Relaxed structures: Sc2Ge2Te5

Hydrostatic pressure was applied to Sc2Ge2Te5. The atoms and the lattice relaxed at each pressure.

Sc2Ge2Te5 (P-3m1), at 2 GPa, relaxed in rev-vdW-DF2 (VASP):
{"group": "P-3m1", "cell": {"a": 4.111, "c": 16.736}, "sites": [["Ge", "2d", "1/3", "2/3", 0.1024], ["Sc", "2c", 0, 0, 0.3196], ["Te", "1a", 0, 0, 0], ["Te", "2d", "1/3", "2/3", 0.4109], ["Te", "2d", "1/3", "2/3", 0.7924]]}

Sc2Ge2Te5 (P-3m1), at 4 GPa, relaxed in rev-vdW-DF2 (VASP):
{"group": "P-3m1", "cell": {"a": 4.061, "c": 16.532}, "sites": [["Ge", "2d", "1/3", "2/3", 0.1029], ["Sc", "2c", 0, 0, 0.3208], ["Te", "1a", 0, 0, 0], ["Te", "2d", "1/3", "2/3", 0.4139], ["Te", "2d", "1/3", "2/3", 0.7916]]}

Sc2Ge2Te5 (P-3m1), at 6 GPa, relaxed in rev-vdW-DF2 (VASP):
{"group": "P-3m1", "cell": {"a": 4.016, "c": 16.379}, "sites": [["Ge", "2d", "1/3", "2/3", 0.1032], ["Sc", "2c", 0, 0, 0.3215], ["Te", "1a", 0, 0, 0], ["Te", "2d", "1/3", "2/3", 0.416], ["Te", "2d", "1/3", "2/3", 0.7911]]}

Sc2Ge2Te5 (P-3m1), at 8 GPa, relaxed in rev-vdW-DF2 (VASP):
{"group": "P-3m1", "cell": {"a": 3.976, "c": 16.257}, "sites": [["Ge", "2d", "1/3", "2/3", 0.1034], ["Sc", "2c", 0, 0, 0.3219], ["Te", "1a", 0, 0, 0], ["Te", "2d", "1/3", "2/3", 0.4176], ["Te", "2d", "1/3", "2/3", 0.7907]]}
